Relaxed structures: WSSe

Sheets with different numbers of (0001) layers were taken from layered WSSe, stacked as in the bulk. Indices refer to the conventional cell of the ordered crystal (R3m). Each sheet stands free in vacuum, and its atoms and in-plane lattice relaxed.

A sheet of WSSe (R3m), 5 layers, relaxed in PBE+D3(BJ) (VASP):
15
Lattice="3.2198 0 0 -1.6099 2.7884 0 0 0 41.0672" pbc="T T F"
Se 1.61 0.929 6.354
W 0 0 8.077
S 1.61 0.929 9.618
Se 0 0 12.628
W 0 1.859 14.347
S 0 0 15.887
Se 0 1.859 18.907
W 1.61 0.929 20.626
S 0 1.859 22.167
Se 1.61 0.929 25.186
W 0 0 26.905
S 1.61 0.929 28.445
Se 0 0 31.442
W 0 1.859 33.159
S 0 0 34.702
